Computed properties of C16H8Br2P2O2 (P21/c)

C16H8Br2P2O2 was modelled from C16H8Br2N2O2 (P21/c) by replacing N by P.

VASP relaxed the cell in HSE06+D3, with PBE PAW potentials (H, C, O, P, Br), a 520 eV cutoff, Gaussian smearing of 0.02 eV, 25% exact exchange screened at 0.2 1/Å, and energies, forces and stresses corrected to twice the k-points along each axis by r2SCAN's change. A copy was also relaxed with r2SCAN+D3(BJ) (our DFT code).

Computing times, on virtual CPUs of a shared AMD EPYC server
Method | k-points | One run
HSE06+D3 (VASP) | 1×3×1 | not given
r2SCAN+D3(BJ) (our DFT code) | 2×5×2 | 1.8 min on 2 CPUs
r2SCAN+rVV10 (VASP) | 2×5×2 | not given
HISS (our DFT code) | 2×4×2 | 2.6 min on 4 CPUs
One run is the wall time to compute the 60-atom cell from scratch, at fixed geometry with those k-points, plus any analysis of its bands, orbitals and charges, which differs between methods. Semilocal runs correct the energies, forces and stresses of HSE06+D3 (VASP) and HISS (our DFT code) for a coarse k-mesh, and a single run's time leaves them out.

An atom moved by 1.6 Å as the cell relaxed, so its bonds may not be those that it was built with. The cell's proportions changed by 40% as it relaxed. The formation energy's elemental references include the Br2 molecule, diamond-cubic C and orthorhombic P. HSE06+D3 (VASP): In tests on layered crystals, this functional mostly had a layer's own lattice within 1%, but put the layers 2 to 3% too far apart. The HSE06+D3 k-mesh is coarse, which can put its gap about 0.1 eV off.

The crystal is monoclinic, P21/c (No. 14), with a = 12.255 Å, b = 4.530 Å, c = 13.925 Å, β = 111.3°. Its sites are H 4e (0.2046, 0.458, 0.3054), 4e (0.5880, 0.486, 0.3345), 4e (0.3000, 0.290, 0.4971), 4e (0.0709, 0.798, 0.2576); C 4e (0.3142, 0.213, 0.2432), 4e (0.2243, 0.407, 0.2374), 4e (0.3418, 0.140, 0.1581), 4e (0.1619, 0.532, 0.1422), 4e (0.2781, 0.265, 0.0634), 4e (0.1892, 0.464, 0.0551), 4e (0.0678, 0.750, 0.1174), 4e (0.0372, 0.873, 0.0174); P 4e (0.9008, 0.335, 0.0558); O 4e (0.0391, 0.890, 0.1898); Br 4e (0.4031, 0.038, 0.3706).

At 0 K, HSE06+D3 finds it unstable, with imaginary vibration at the zone centre (down to 96i cm⁻¹), though rVV10 in our DFT code finds no imaginary vibration at the zone centre.

Property | HSE06+D3 | r2SCAN+D3(BJ)
Band gap (eV) | 1.52 | 0.96
Formation energy (eV/atom) | n/a | −0.072
Volume per atom (Å³) | 12.01 | 11.71
Highest TO phonon at Γ (cm⁻¹) | 3650 | 3535

In HSE06+D3 the gap is nearly direct. The machine-learned potential MACE-MPA-0+D3(BJ) has no result, as it relaxes the crystal to another structure.